Relaxed structures: Ti3Pt

In Ti3Pt, one Ti atom in 24 was replaced by V, Nb or Ta. All runs used one cell of 32 atoms, in which the atoms and the lattice relaxed.

V substituting for Ti in Ti3Pt (Pm-3n), 1 in 24, relaxed in r2SCAN:
{"group": "I-4m2", "cell": {"a": 10.033, "c": 10.005}, "sites": [["Pt", "8i", 0, 0.2501, 0.8736], ["Pt", "8i", 0, 0.2513, 0.3759], ["Ti", "2a", 0, 0, 0], ["Ti", "2b", 0, 0, 0.5], ["Ti", "2c", 0, 0.5, 0.25], ["Ti", "4e", 0, 0, 0.2502], ["Ti", "4f", 0, 0.5, 0.5093], ["Ti", "16j", 0.1246, 0.2507, 0.1245], ["Ti", "16j", 0.1251, 0.2505, 0.626], ["V", "2d", 0, 0.5, 0.75]]}

V substituting for Ti in Ti3Pt (Pm-3n), 1 in 24, relaxed in PBEsol:
{"group": "I-4m2", "cell": {"a": 9.948, "c": 9.932}, "sites": [["Pt", "8i", 0, 0.2504, 0.8739], ["Pt", "8i", 0, 0.2509, 0.3756], ["Ti", "2a", 0, 0, 0], ["Ti", "2b", 0, 0, 0.5], ["Ti", "2c", 0, 0.5, 0.25], ["Ti", "4e", 0, 0, 0.2501], ["Ti", "4f", 0, 0.5, 0.5077], ["Ti", "16j", 0.1248, 0.2505, 0.1246], ["Ti", "16j", 0.1249, 0.2508, 0.6258], ["V", "2d", 0, 0.5, 0.75]]}

V substituting for Ti in Ti3Pt (Pm-3n), 1 in 24, relaxed in HSE06:
{"group": "I-4m2", "cell": {"a": 10.008, "c": 9.987}, "sites": [["Pt", "8i", 0, 0.2499, 0.8724], ["Pt", "8i", 0, 0.2528, 0.3768], ["Ti", "2a", 0, 0, 0], ["Ti", "2b", 0, 0, 0.5], ["Ti", "2c", 0, 0.5, 0.25], ["Ti", "4e", 0, 0, 0.2502], ["Ti", "4f", 0, 0.5, 0.5137], ["Ti", "16j", 0.1237, 0.2511, 0.124], ["Ti", "16j", 0.1261, 0.2489, 0.6263], ["V", "2d", 0, 0.5, 0.75]]}

Nb substituting for Ti in Ti3Pt (Pm-3n), 1 in 24, relaxed in r2SCAN:
{"group": "I-4m2", "cell": {"a": 10.063, "c": 10.046}, "sites": [["Nb", "2d", 0, 0.5, 0.75], ["Pt", "8i", 0, 0.2477, 0.8745], ["Pt", "8i", 0, 0.2509, 0.3753], ["Ti", "2a", 0, 0, 0], ["Ti", "2b", 0, 0, 0.5], ["Ti", "2c", 0, 0.5, 0.25], ["Ti", "4e", 0, 0, 0.25], ["Ti", "4f", 0, 0.5, 0.502], ["Ti", "16j", 0.1245, 0.2498, 0.1244], ["Ti", "16j", 0.1256, 0.2481, 0.6249]]}

Nb substituting for Ti in Ti3Pt (Pm-3n), 1 in 24, relaxed in PBEsol:
{"group": "I-4m2", "cell": {"a": 9.977, "c": 9.972}, "sites": [["Nb", "2d", 0, 0.5, 0.75], ["Pt", "8i", 0, 0.2481, 0.8749], ["Pt", "8i", 0, 0.2505, 0.375], ["Ti", "2a", 0, 0, 0], ["Ti", "2b", 0, 0, 0.5], ["Ti", "2c", 0, 0.5, 0.25], ["Ti", "4e", 0, 0, 0.2499], ["Ti", "4f", 0, 0.5, 0.5005], ["Ti", "16j", 0.1247, 0.2498, 0.1246], ["Ti", "16j", 0.1253, 0.2487, 0.6248]]}

Nb substituting for Ti in Ti3Pt (Pm-3n), 1 in 24, relaxed in HSE06:
{"group": "I-4m2", "cell": {"a": 10.039, "c": 10.026}, "sites": [["Nb", "2d", 0, 0.5, 0.75], ["Pt", "8i", 0, 0.2478, 0.8736], ["Pt", "8i", 0, 0.2516, 0.3758], ["Ti", "2a", 0, 0, 0], ["Ti", "2b", 0, 0, 0.5], ["Ti", "2c", 0, 0.5, 0.25], ["Ti", "4e", 0, 0, 0.2499], ["Ti", "4f", 0, 0.5, 0.504], ["Ti", "16j", 0.124, 0.2498, 0.1241], ["Ti", "16j", 0.1262, 0.2471, 0.6251]]}

Ta substituting for Ti in Ti3Pt (Pm-3n), 1 in 24, relaxed in r2SCAN:
{"group": "I-4m2", "cell": {"a": 10.052, "c": 10.061}, "sites": [["Pt", "8i", 0, 0.2498, 0.3752], ["Pt", "8i", 0, 0.2512, 0.8754], ["Ta", "2a", 0, 0, 0], ["Ti", "2b", 0, 0, 0.5], ["Ti", "2c", 0, 0.5, 0.25], ["Ti", "2d", 0, 0.5, 0.75], ["Ti", "4e", 0, 0, 0.2513], ["Ti", "4f", 0, 0.5, 0], ["Ti", "16j", 0.1247, 0.2505, 0.6253], ["Ti", "16j", 0.1251, 0.2507, 0.1253]]}

Ta substituting for Ti in Ti3Pt (Pm-3n), 1 in 24, relaxed in PBEsol:
{"group": "I-4m2", "cell": {"a": 9.968, "c": 9.987}, "sites": [["Pt", "8i", 0, 0.25, 0.3754], ["Pt", "8i", 0, 0.251, 0.8751], ["Ta", "2a", 0, 0, 0], ["Ti", "2b", 0, 0, 0.5], ["Ti", "2c", 0, 0.5, 0.25], ["Ti", "2d", 0, 0.5, 0.75], ["Ti", "4e", 0, 0, 0.2524], ["Ti", "4f", 0, 0.5, 0.5], ["Ti", "16j", 0.1248, 0.2506, 0.6252], ["Ti", "16j", 0.125, 0.2505, 0.1255]]}

Ta substituting for Ti in Ti3Pt (Pm-3n), 1 in 24, relaxed in HSE06:
{"group": "I-4m2", "cell": {"a": 10.03, "c": 10.041}, "sites": [["Pt", "8i", 0, 0.2496, 0.375], ["Pt", "8i", 0, 0.2512, 0.8758], ["Ta", "2a", 0, 0, 0], ["Ti", "2b", 0, 0, 0.5], ["Ti", "2c", 0, 0.5, 0.25], ["Ti", "2d", 0, 0.5, 0.75], ["Ti", "4e", 0, 0, 0.2506], ["Ti", "4f", 0, 0.5, 0.5003], ["Ti", "16j", 0.1245, 0.2505, 0.6255], ["Ti", "16j", 0.1254, 0.2515, 0.1252]]}
